Relaxed structures: CaOF

In CaOF, one O atom in 8 was replaced by N, P or Cl. All runs used one cell of 24 atoms, in which the atoms and the lattice relaxed.

CaOF (C2/m), relaxed in r2SCAN+D4:
{"group": "C2/m", "cell": {"a": 6.385, "b": 3.922, "c": 6.276, "beta": 97.87}, "sites": [["Ca", "4i", 0.2045, 0, 0.254], ["F", "4i", 0.1574, 0, 0.8717], ["O", "4i", 0.0707, 0.5, 0.4149]]}

N substituting for O in CaOF (C2/m), 1 in 8, spin-polarized, relaxed in HSE06:
24
Lattice="0.8928 3.916 -6.3012 0.8928 -3.916 -6.3012 -6.4597 -3.916 -0.0079" pbc="T T T"
Ca -3.606 -3.916 -11.018
Ca -0.334 -1.957 -11.014
N -2.338 -3.916 -9.002
O 0.806 -1.962 -8.937
O -2.41 0 -8.942
O 0.806 1.962 -8.937
Ca -3.448 -1.969 -7.9
Ca -0.212 0 -7.912
F -4.464 -3.916 -7.099
F -1.213 -1.94 -7.099
F -4.434 0 -7.121
F -1.213 1.94 -7.099
F -3.455 -5.878 -5.486
F -0.233 -3.916 -5.497
F -3.455 -1.954 -5.486
F -0.219 0 -5.491
Ca -4.469 -3.916 -4.69
Ca -1.227 -1.959 -4.713
O -5.505 -5.864 -3.675
O -2.26 -3.916 -3.675
O -5.505 -1.969 -3.675
O -2.272 0 -3.666
Ca -4.341 -1.947 -1.599
Ca -1.088 0 -1.592

N substituting for O in CaOF (C2/m), 1 in 8, spin-polarized, relaxed in PBEsol:
24
Lattice="0.8774 3.9004 -6.2332 0.8774 -3.9004 -6.2332 -6.3991 -3.9004 -0.0149" pbc="T T T"
Ca -3.589 -3.9 -10.906
Ca -0.345 -1.948 -10.901
N -2.341 -3.9 -8.899
O 0.777 -1.954 -8.833
O -2.406 0 -8.837
O 0.777 1.954 -8.833
Ca -3.42 -1.967 -7.819
Ca -0.217 0 -7.826
F -4.39 0 -7.057
F -4.429 -3.9 -7.026
F -1.199 -1.934 -7.031
F -1.199 1.934 -7.031
F -3.432 -5.856 -5.425
F -0.247 -3.9 -5.435
F -3.432 -1.945 -5.425
F -0.232 0 -5.429
Ca -1.222 -1.952 -4.667
Ca -4.434 -3.9 -4.646
O -5.446 -5.84 -3.654
O -2.231 -3.9 -3.65
O -5.446 -1.961 -3.654
O -2.253 0 -3.632
Ca -4.297 -1.934 -1.586
Ca -1.077 0 -1.573

N substituting for O in CaOF (C2/m), 1 in 8, spin-polarized, relaxed in r2SCAN:
24
Lattice="0.8845 3.9149 -6.2629 0.8845 -3.9149 -6.2629 -6.432 -3.9149 -0.0124" pbc="T T T"
Ca -3.601 -3.915 -10.962
Ca -0.343 -1.959 -10.951
N -2.345 -3.915 -8.94
O 0.788 -1.961 -8.87
O -2.416 0 -8.875
O 0.788 1.961 -8.87
Ca -0.216 0 -7.859
Ca -3.438 -1.97 -7.85
F -4.448 -3.915 -7.055
F -1.207 -1.942 -7.059
F -4.413 0 -7.082
F -1.207 1.942 -7.059
F -3.448 -5.877 -5.457
F -0.244 -3.915 -5.464
F -3.448 -1.953 -5.457
F -0.227 0 -5.462
Ca -4.453 -3.915 -4.671
Ca -1.227 -1.956 -4.688
O -5.473 -5.861 -3.671
O -2.244 -3.915 -3.667
O -5.473 -1.968 -3.671
O -2.26 0 -3.654
Ca -4.322 -1.945 -1.587
Ca -1.081 0 -1.578

N substituting for O in CaOF (C2/m), 1 in 8, spin-polarized, relaxed in r2SCAN+D4:
24
Lattice="0.8818 3.9066 -6.2483 0.8818 -3.9066 -6.2483 -6.4176 -3.9066 -0.0131" pbc="T T T"
Ca -3.595 -3.907 -10.938
Ca -0.344 -1.955 -10.926
N -2.342 -3.907 -8.918
O -2.412 0 -8.853
O 0.785 -1.956 -8.848
O 0.785 1.956 -8.848
Ca -3.43 -1.966 -7.832
Ca -0.216 0 -7.84
F -4.404 0 -7.066
F -4.439 -3.907 -7.038
F -1.205 -1.938 -7.042
F -1.205 1.938 -7.042
F -0.245 -3.907 -5.452
F -0.227 0 -5.451
F -3.441 -5.865 -5.446
F -3.441 -1.949 -5.446
Ca -4.444 -3.907 -4.661
Ca -1.226 -1.951 -4.678
O -5.46 -5.849 -3.664
O -2.239 -3.907 -3.66
O -5.46 -1.964 -3.664
O -2.255 0 -3.647
Ca -4.312 -1.94 -1.584
Ca -1.077 0 -1.574

P substituting for O in CaOF (C2/m), 1 in 8, spin-polarized, relaxed in HSE06:
24
Lattice="0.8646 3.9266 -6.3654 0.8646 -3.9266 -6.3654 -6.77 -3.9266 -0.0805" pbc="T T T"
Ca -4.205 -3.927 -11.332
Ca -0.445 -2.001 -11.149
P -2.485 -3.927 -9.309
O -2.684 0 -9.083
O 0.745 -1.934 -8.978
O 0.745 1.934 -8.978
Ca -3.769 -1.886 -7.963
Ca -0.311 0 -8.002
F -4.664 -3.927 -7.288
F -4.833 0 -7.251
F -1.364 -1.879 -7.132
F -1.364 1.879 -7.132
F -3.74 -5.971 -5.59
F -0.416 -3.927 -5.585
F -3.74 -1.882 -5.59
F -0.081 0 -5.643
Ca -4.699 -3.927 -4.793
Ca -1.31 -1.926 -4.784
O -5.88 -5.886 -3.759
O -5.88 -1.967 -3.759
O -2.456 -3.927 -3.708
O -1.952 0 -3.749
Ca -4.634 -2.041 -1.597
Ca -1.069 0 -1.582

P substituting for O in CaOF (C2/m), 1 in 8, spin-polarized, relaxed in PBEsol:
24
Lattice="0.8571 3.9122 -6.3028 0.8571 -3.9122 -6.3028 -6.6825 -3.9122 -0.0757" pbc="T T T"
Ca -4.145 -3.912 -11.224
Ca -0.448 -1.993 -11.038
P -2.474 -3.912 -9.199
O -2.638 0 -8.976
O 0.729 -1.931 -8.888
O 0.729 1.931 -8.888
Ca -3.707 -1.878 -7.876
Ca -0.298 0 -7.923
F -4.606 -3.912 -7.218
F -4.751 0 -7.181
F -1.337 -1.88 -7.074
F -1.337 1.88 -7.074
F -0.089 0 -5.583
F -3.682 -5.95 -5.52
F -0.427 -3.912 -5.523
F -3.682 -1.874 -5.52
Ca -4.635 -3.912 -4.743
Ca -1.305 -1.92 -4.736
O -5.779 -5.862 -3.724
O -2.407 -3.912 -3.689
O -5.779 -1.962 -3.724
O -1.927 0 -3.717
Ca -4.564 -2.034 -1.574
Ca -1.058 0 -1.563

P substituting for O in CaOF (C2/m), 1 in 8, spin-polarized, relaxed in r2SCAN:
24
Lattice="0.8633 3.9247 -6.3397 0.8633 -3.9247 -6.3397 -6.7207 -3.9247 -0.0747" pbc="T T T"
Ca -4.164 -3.925 -11.289
Ca -0.445 -1.999 -11.108
P -2.473 -3.925 -9.257
O -2.652 0 -9.024
O 0.741 -1.934 -8.935
O 0.741 1.934 -8.935
Ca -0.306 0 -7.966
Ca -3.733 -1.887 -7.922
F -4.64 -3.925 -7.236
F -4.778 0 -7.218
F -1.341 -1.887 -7.111
F -1.341 1.887 -7.111
F -3.696 -5.973 -5.557
F -0.423 -3.925 -5.559
F -3.696 -1.877 -5.557
F -0.097 0 -5.62
Ca -4.664 -3.925 -4.774
Ca -1.308 -1.925 -4.768
O -5.818 -5.872 -3.753
O -5.818 -1.977 -3.753
O -2.423 -3.925 -3.713
O -1.94 0 -3.734
Ca -4.596 -2.038 -1.582
Ca -1.06 0 -1.566

P substituting for O in CaOF (C2/m), 1 in 8, spin-polarized, relaxed in r2SCAN+D4:
24
Lattice="0.862 3.9161 -6.3277 0.862 -3.9161 -6.3277 -6.6997 -3.9161 -0.0731" pbc="T T T"
Ca -4.149 -3.916 -11.266
Ca -0.443 -1.994 -11.087
P -2.464 -3.916 -9.237
O -2.639 0 -9.005
O 0.74 -1.929 -8.917
O 0.74 1.929 -8.917
Ca -0.303 0 -7.952
Ca -3.716 -1.883 -7.904
F -4.623 -3.916 -7.218
F -4.759 0 -7.202
F -1.338 -1.884 -7.098
F -1.338 1.884 -7.098
F -0.423 -3.916 -5.552
F -0.098 0 -5.611
F -3.682 -5.96 -5.543
F -3.682 -1.872 -5.543
Ca -4.648 -3.916 -4.764
Ca -1.305 -1.922 -4.759
O -5.799 -5.858 -3.746
O -2.413 -3.916 -3.708
O -5.799 -1.974 -3.746
O -1.934 0 -3.73
Ca -4.578 -2.033 -1.576
Ca -1.054 0 -1.563

Cl substituting for O in CaOF (C2/m), 1 in 8, spin-polarized, relaxed in HSE06:
24
Lattice="0.9785 3.9682 -6.3615 0.9785 -3.9682 -6.3615 -6.7234 -3.9682 0.0431" pbc="T T T"
F -2.631 -2.09 -11.816
Ca -3.868 -3.968 -11.185
Ca -0.256 -1.95 -11.137
Cl -2.51 -3.968 -8.997
O 0.939 -1.903 -8.951
O -2.478 0 -8.993
O 0.939 1.903 -8.951
Ca -0.19 0 -7.966
Ca -3.629 -1.904 -7.838
F -1.271 -1.98 -7.15
F -4.66 0 -7.138
F -1.271 1.98 -7.15
F -4.509 -3.968 -7.023
F 0.016 0 -5.691
F -0.229 -3.968 -5.605
F -3.61 -1.878 -5.455
Ca -1.235 -2.018 -4.776
Ca -4.624 -3.968 -4.681
O -1.607 0 -3.936
O -2.395 -3.968 -3.661
O -5.759 -5.972 -3.622
O -5.759 -1.965 -3.622
Ca -1.016 0 -1.698
Ca -4.607 -2.064 -1.477

Cl substituting for O in CaOF (C2/m), 1 in 8, spin-polarized, relaxed in PBEsol:
24
Lattice="0.9531 3.9416 -6.288 0.9531 -3.9416 -6.288 -6.6533 -3.9416 0.0265" pbc="T T T"
Ca -3.861 -3.942 -11.076
Ca -0.283 -1.96 -11.006
Cl -2.509 -3.942 -8.906
O -2.485 0 -8.879
O 0.902 -1.896 -8.848
O 0.902 1.896 -8.848
Ca -0.197 0 -7.881
Ca -3.599 -1.882 -7.759
F -1.266 -1.969 -7.088
F -4.624 0 -7.07
F -1.266 1.969 -7.088
F -4.48 -3.942 -6.978
F -0.011 0 -5.617
F -0.255 -3.942 -5.532
F -3.589 -6.009 -5.401
F -3.589 -1.875 -5.401
Ca -1.236 -1.981 -4.718
Ca -4.582 -3.942 -4.64
O -1.655 0 -3.87
O -5.677 -5.928 -3.604
O -2.369 -3.942 -3.631
O -5.677 -1.955 -3.604
Ca -1.011 0 -1.68
Ca -4.552 -2.06 -1.471

Cl substituting for O in CaOF (C2/m), 1 in 8, spin-polarized, relaxed in r2SCAN:
24
Lattice="0.9741 3.9639 -6.3313 0.9741 -3.9639 -6.3313 -6.6826 -3.9639 0.0445" pbc="T T T"
Ca -3.831 -3.964 -11.135
Ca -0.252 -1.949 -11.086
Cl -2.504 -3.964 -8.936
O 0.926 -1.904 -8.907
O -2.467 0 -8.928
O 0.926 1.904 -8.907
Ca -0.179 0 -7.921
Ca -3.601 -1.897 -7.793
F -1.249 -1.981 -7.123
F -4.622 0 -7.1
F -1.249 1.981 -7.123
F -4.505 -3.964 -6.992
F -0.002 0 -5.652
F -0.228 -3.964 -5.581
F -3.586 -6.04 -5.427
F -3.586 -1.887 -5.427
Ca -1.226 -2.015 -4.755
Ca -4.596 -3.964 -4.656
O -1.624 0 -3.933
O -2.37 -3.964 -3.651
O -5.702 -5.955 -3.616
O -5.702 -1.973 -3.616
Ca -1.011 0 -1.69
Ca -4.575 -2.067 -1.462

Cl substituting for O in CaOF (C2/m), 1 in 8, spin-polarized, relaxed in r2SCAN+D4:
24
Lattice="0.9715 3.9551 -6.3188 0.9715 -3.9551 -6.3188 -6.664 -3.9551 0.0445" pbc="T T T"
Ca -3.819 -3.955 -11.113
Ca -0.252 -1.945 -11.065
Cl -2.498 -3.955 -8.916
O 0.923 -1.9 -8.889
O -2.458 0 -8.907
O 0.923 1.9 -8.889
Ca -0.178 0 -7.906
Ca -3.589 -1.891 -7.777
F -1.244 -1.977 -7.109
F -4.608 0 -7.085
F -1.244 1.977 -7.109
F -4.495 -3.955 -6.978
F -0.228 -3.955 -5.572
F -0.005 0 -5.64
F -3.575 -6.025 -5.416
F -3.575 -1.885 -5.416
Ca -1.223 -2.011 -4.746
Ca -4.584 -3.955 -4.646
O -1.624 0 -3.926
O -5.684 -5.941 -3.611
O -2.361 -3.955 -3.646
O -5.684 -1.969 -3.611
Ca -1.008 0 -1.687
Ca -4.56 -2.064 -1.458
